Relaxed structures: SrCaCr2O8

One point defect at a time was put into SrCaCr2O8: O vacancy (site 1 of 2); Cr vacancy (site 1 of 2); F interstitial. The perfect cell has 36 atoms. Its lattice was held, and the atoms relaxed.

SrCaCr2O8 (I-4m2), relaxed in r2SCAN+rVV10:
{"group": "I-4m2", "cell": {"a": 7.348, "c": 6.373}, "sites": [["Ca", "2d", 0, 0.5, 0.75], ["Cr", "2b", 0, 0, 0.5], ["Cr", "2c", 0, 0.5, 0.25], ["O", "8i", 0, 0.1796, 0.6533], ["O", "8i", 0, 0.3254, 0.0907], ["Sr", "2a", 0, 0, 0]]}

A neutral O vacancy (site 1 of 2) in SrCaCr2O8 (I-4m2), 36-atom cell, spin-polarized, relaxed in HSE06:
35
Lattice="-7.4244 0 0 0 -7.4244 0 -3.7122 3.7122 9.5771" pbc="T T T"
O -7.424 -4.672 0.411
O -3.712 -5.02 0.862
O -3.712 -2.418 0.977
O -7.424 -2.114 1.334
Ca -3.712 -0.033 1.574
Cr -7.424 -3.82 1.825
O -6.069 -0.031 2.179
O -1.356 -0.031 2.179
Cr -7.424 -0.861 2.606
O -6.151 -3.99 2.869
O -1.274 -3.99 2.869
Sr -3.712 -3.75 3.179
O -3.712 1.249 3.682
O -3.712 -1.305 3.826
O -7.424 -1.36 4.217
Cr -3.712 0.027 4.741
Ca -7.424 -3.548 4.861
O -5.014 -3.724 5.45
O -2.41 -3.724 5.45
O -4.994 0.1 5.746
O -2.43 0.1 5.746
Sr -7.424 -0.03 6.313
Cr -3.712 -3.667 6.405
O -7.424 2.452 6.869
O -7.424 -2.412 7.027
O -3.712 -2.289 7.286
O -3.712 2.512 7.467
Ca -3.712 0.103 7.865
Cr -7.424 -3.746 7.953
O -8.73 0.076 8.546
O -6.119 0.076 8.546
O -8.705 -3.777 8.944
O -6.143 -3.777 8.944
Sr -3.712 -3.365 9.514
Cr -7.424 0.032 9.522

A neutral O vacancy (site 1 of 2) in SrCaCr2O8 (I-4m2), 36-atom cell, spin-polarized, relaxed in PBEsol:
35
Lattice="-7.3793 0 0 0 -7.3793 0 -3.6897 3.6897 9.5109" pbc="T T T"
O -7.379 -4.654 0.363
O -3.69 -5.004 0.882
O -3.69 -2.369 0.991
O -7.379 -2.118 1.455
Ca -3.69 0.001 1.552
Cr -7.379 -3.816 1.814
O -6.03 0.047 2.159
O -1.349 0.047 2.159
Cr -7.379 -0.808 2.633
O -6.09 -4.035 2.828
O -1.29 -4.035 2.828
Sr -3.69 -3.711 3.153
O -3.69 1.277 3.637
O -3.69 -1.3 3.74
O -7.379 -1.362 4.212
Cr -3.69 0.031 4.691
Ca -7.379 -3.568 4.852
O -5.009 -3.706 5.376
O -2.37 -3.706 5.376
O -4.985 0.092 5.71
O -2.395 0.092 5.71
Cr -3.69 -3.651 6.346
Sr -7.379 -0.031 6.304
O -7.379 2.409 6.799
O -7.379 -2.391 6.959
O -3.69 -2.256 7.231
O -3.69 2.476 7.426
Ca -3.69 0.086 7.782
Cr -7.379 -3.735 7.907
O -8.7 0.081 8.475
O -6.058 0.081 8.475
O -8.675 -3.763 8.912
O -6.084 -3.763 8.912
Sr -3.69 -3.337 9.448
Cr -7.379 0.04 9.462

A neutral O vacancy (site 1 of 2) in SrCaCr2O8 (I-4m2), 36-atom cell, spin-polarized, relaxed in r2SCAN:
35
Lattice="-7.3927 0 0 0 -7.3927 0 -3.6963 3.6963 9.5858" pbc="T T T"
O -7.393 -4.658 0.404
O -3.696 -5.016 0.876
O -3.696 -2.389 0.984
O -7.393 -2.094 1.319
Ca -3.696 -0.015 1.579
Cr -7.393 -3.784 1.811
O -6.024 0.002 2.192
O -1.369 0.002 2.192
Cr -7.393 -0.848 2.624
O -6.114 -3.973 2.852
O -1.278 -3.973 2.852
Sr -3.696 -3.712 3.18
O -3.696 1.276 3.681
O -3.696 -1.298 3.812
O -7.393 -1.39 4.237
Cr -3.696 0.041 4.742
Ca -7.393 -3.565 4.874
O -5.012 -3.706 5.441
O -2.381 -3.706 5.441
O -4.986 0.111 5.761
O -2.407 0.111 5.761
Sr -7.393 -0.049 6.319
Cr -3.696 -3.649 6.407
O -7.393 2.408 6.869
O -7.393 -2.408 7.034
O -3.696 -2.261 7.298
O -3.696 2.486 7.475
Ca -3.696 0.104 7.861
Cr -7.393 -3.753 7.969
O -8.712 0.072 8.548
O -6.073 0.072 8.548
O -8.684 -3.785 8.97
O -6.101 -3.785 8.97
Sr -3.696 -3.369 9.536
Cr -7.393 0.031 9.531

A neutral O vacancy (site 1 of 2) in SrCaCr2O8 (I-4m2), 36-atom cell, spin-polarized, relaxed in r2SCAN+rVV10:
35
Lattice="-7.3477 0 0 0 -7.3477 0 -3.6738 3.6738 9.5594" pbc="T T T"
O -7.348 -4.636 0.393
O -3.674 -4.993 0.874
O -3.674 -2.365 0.983
O -7.348 -2.07 1.296
Ca -3.674 -0.009 1.577
Cr -7.348 -3.758 1.795
O -5.982 0.014 2.203
O -1.366 0.014 2.203
Cr -7.348 -0.843 2.623
O -6.072 -3.952 2.837
O -1.276 -3.952 2.837
Sr -3.674 -3.678 3.169
O -3.674 1.283 3.666
O -3.674 -1.288 3.801
O -7.348 -1.397 4.23
Cr -3.674 0.052 4.729
Ca -7.348 -3.568 4.857
O -4.989 -3.683 5.422
O -2.358 -3.683 5.422
O -4.962 0.125 5.746
O -2.386 0.125 5.746
Sr -7.348 -0.059 6.301
Cr -3.674 -3.624 6.387
O -7.348 2.375 6.85
O -7.348 -2.399 7.018
O -3.674 -2.237 7.277
O -3.674 2.469 7.455
Ca -3.674 0.111 7.841
Cr -7.348 -3.743 7.951
O -8.667 0.073 8.523
O -6.028 0.073 8.523
O -8.638 -3.776 8.953
O -6.057 -3.776 8.953
Sr -3.674 -3.355 9.511
Cr -7.348 0.032 9.505

A neutral Cr vacancy (site 1 of 2) in SrCaCr2O8 (I-4m2), 36-atom cell, spin-polarized, relaxed in HSE06:
{"group": "I-4m2", "cell": {"a": 7.424, "c": 19.154}, "sites": [["Ca", "2c", 0, 0.5, 0.25], ["Ca", "4f", 0, 0.5, 0.5825], ["Cr", "2d", 0, 0.5, 0.75], ["Cr", "4e", 0, 0, 0.3313], ["Cr", "4f", 0, 0.5, 0.0816], ["O", "8i", 0, 0.1443, 0.9649], ["O", "8i", 0, 0.1758, 0.2807], ["O", "8i", 0, 0.1763, 0.6176], ["O", "8i", 0, 0.3285, 0.8031], ["O", "8i", 0, 0.3285, 0.4713], ["O", "8i", 0, 0.329, 0.1343], ["Sr", "2b", 0, 0, 0.5], ["Sr", "4e", 0, 0, 0.1591]]}

A neutral Cr vacancy (site 1 of 2) in SrCaCr2O8 (I-4m2), 36-atom cell, spin-polarized, relaxed in PBEsol:
{"group": "I-4m2", "cell": {"a": 7.379, "c": 19.022}, "sites": [["Ca", "2a", 0, 0, 0], ["Ca", "4e", 0, 0, 0.3322], ["Cr", "2b", 0, 0, 0.5], ["Cr", "4e", 0, 0, 0.1682], ["Cr", "4f", 0, 0.5, 0.0814], ["O", "8i", 0, 0.1734, 0.8856], ["O", "8i", 0, 0.1738, 0.2222], ["O", "8i", 0, 0.174, 0.5542], ["O", "8i", 0, 0.3207, 0.3667], ["O", "8i", 0, 0.3212, 0.0299], ["O", "8i", 0, 0.3547, 0.7135], ["Sr", "2c", 0, 0.5, 0.25], ["Sr", "4f", 0, 0.5, 0.5903]]}

A neutral Cr vacancy (site 1 of 2) in SrCaCr2O8 (I-4m2), 36-atom cell, spin-polarized, relaxed in r2SCAN:
{"group": "I-4m2", "cell": {"a": 7.393, "c": 19.172}, "sites": [["Ca", "2c", 0, 0.5, 0.25], ["Ca", "4f", 0, 0.5, 0.5822], ["Cr", "2d", 0, 0.5, 0.75], ["Cr", "4e", 0, 0, 0.3314], ["Cr", "4f", 0, 0.5, 0.0818], ["O", "8i", 0, 0.1469, 0.9639], ["O", "8i", 0, 0.1781, 0.2804], ["O", "8i", 0, 0.1788, 0.6171], ["O", "8i", 0, 0.3266, 0.8036], ["O", "8i", 0, 0.3268, 0.4716], ["O", "8i", 0, 0.3273, 0.1352], ["Sr", "2b", 0, 0, 0.5], ["Sr", "4e", 0, 0, 0.1596]]}

A neutral Cr vacancy (site 1 of 2) in SrCaCr2O8 (I-4m2), 36-atom cell, spin-polarized, relaxed in r2SCAN+rVV10:
{"group": "I-4m2", "cell": {"a": 7.348, "c": 19.119}, "sites": [["Ca", "2c", 0, 0.5, 0.25], ["Ca", "4f", 0, 0.5, 0.582], ["Cr", "2d", 0, 0.5, 0.75], ["Cr", "4e", 0, 0, 0.3314], ["Cr", "4f", 0, 0.5, 0.082], ["O", "8i", 0, 0.148, 0.964], ["O", "8i", 0, 0.1791, 0.2803], ["O", "8i", 0, 0.1799, 0.617], ["O", "8i", 0, 0.3257, 0.8037], ["O", "8i", 0, 0.3259, 0.4716], ["O", "8i", 0, 0.3265, 0.1355], ["Sr", "2b", 0, 0, 0.5], ["Sr", "4e", 0, 0, 0.1596]]}

A neutral F interstitial in SrCaCr2O8 (I-4m2), 36-atom cell, spin-polarized, relaxed in HSE06:
37
Lattice="-7.4244 0 0 0 -7.4244 0 -3.7122 3.7122 9.5771" pbc="T T T"
Sr -0.021 -7.368 0.038
O -7.455 -2.383 0.598
O -3.01 -5.093 0.686
O -7.486 -4.923 0.652
O -3.758 -2.487 1.017
F -4.76 -5.376 1.565
Cr -7.508 -3.629 1.643
Ca -3.774 -0.007 1.656
O -1.375 -0.024 2.22
O -6.193 -0.143 2.27
O -1.395 -3.616 2.596
O -6.286 -3.578 2.71
Sr -3.835 -3.793 3.244
Cr -7.507 -0.046 3.209
O -3.759 -1.314 3.829
O -3.581 1.237 3.92
O -7.465 1.29 4.145
O -7.557 -1.322 4.222
Ca -7.523 -3.696 4.818
Cr -3.692 -0.066 4.867
O -2.472 -3.654 5.437
O -5.079 -3.768 5.48
O -4.989 0.002 5.841
O -2.439 -0.143 5.911
Sr -7.427 0.002 6.342
Cr -3.759 -3.705 6.43
O -7.579 2.432 6.937
O -7.379 -2.436 7.041
O -3.797 -2.395 7.403
O -3.674 2.413 7.397
Cr -7.455 -3.754 7.99
Ca -3.652 0.032 8.017
O -6.073 0.346 8.516
O -8.623 -0.132 8.639
O -6.161 -3.901 8.949
O -8.711 -3.713 9.02
Cr -7.286 0.045 9.518

A neutral F interstitial in SrCaCr2O8 (I-4m2), 36-atom cell, spin-polarized, relaxed in PBEsol:
37
Lattice="-7.3793 0 0 0 -7.3793 0 -3.6897 3.6897 9.5109" pbc="T T T"
Sr -0.011 -7.305 0.029
O -7.473 -4.895 0.614
O -7.407 -2.333 0.573
O -3.088 -5.011 0.771
O -3.754 -2.402 1.029
F -4.846 -5.47 1.604
Cr -7.473 -3.592 1.622
Ca -3.727 -0.046 1.643
O -6.122 -0.158 2.244
O -1.375 -0.019 2.187
O -1.409 -3.568 2.596
O -6.231 -3.555 2.695
Sr -3.816 -3.804 3.192
Cr -7.454 -0.045 3.191
O -3.721 -1.356 3.79
O -3.518 1.219 3.859
O -7.406 1.309 4.13
O -7.506 -1.334 4.212
Ca -7.47 -3.678 4.784
Cr -3.647 -0.087 4.828
O -5.072 -3.759 5.41
O -2.434 -3.649 5.368
O -4.957 0.003 5.811
O -2.388 -0.162 5.888
Sr -7.361 0.008 6.313
Cr -3.736 -3.689 6.369
O -7.508 2.408 6.877
O -7.326 -2.393 6.969
O -3.774 -2.359 7.343
O -3.651 2.379 7.358
Cr -7.399 -3.717 7.937
Ca -3.632 0.034 7.957
O -6 0.351 8.451
O -8.598 -0.117 8.57
O -6.104 -3.845 8.929
O -8.678 -3.684 8.96
Cr -7.245 0.076 9.465

A neutral F interstitial in SrCaCr2O8 (I-4m2), 36-atom cell, spin-polarized, relaxed in r2SCAN:
37
Lattice="-7.3927 0 0 0 -7.3927 0 -3.6963 3.6963 9.5858" pbc="T T T"
Sr -0.021 -7.323 0.038
O -7.476 -4.906 0.648
O -7.411 -2.35 0.584
O -2.983 -5.078 0.72
O -3.765 -2.46 1.023
F -4.786 -5.359 1.549
Cr -7.479 -3.598 1.645
Ca -3.757 -0.019 1.651
O -1.381 -0.029 2.219
O -6.143 -0.141 2.269
O -1.403 -3.567 2.612
O -6.247 -3.552 2.723
Sr -3.82 -3.792 3.235
Cr -7.47 -0.042 3.215
O -3.751 -1.338 3.824
O -3.549 1.228 3.888
O -7.515 -1.328 4.238
O -7.432 1.311 4.154
Ca -7.486 -3.683 4.825
Cr -3.671 -0.073 4.861
O -2.447 -3.63 5.432
O -5.078 -3.774 5.475
O -4.972 0.017 5.849
O -2.411 -0.155 5.914
Cr -3.745 -3.69 6.432
Sr -7.386 0.003 6.357
O -7.571 2.411 6.942
O -7.314 -2.412 7.043
O -3.798 -2.365 7.408
O -3.644 2.389 7.411
Cr -7.42 -3.737 8.003
Ca -3.635 0.032 8.024
O -6.03 0.353 8.524
O -8.602 -0.164 8.643
O -6.124 -3.913 8.98
O -8.686 -3.669 9.04
Cr -7.255 0.032 9.536
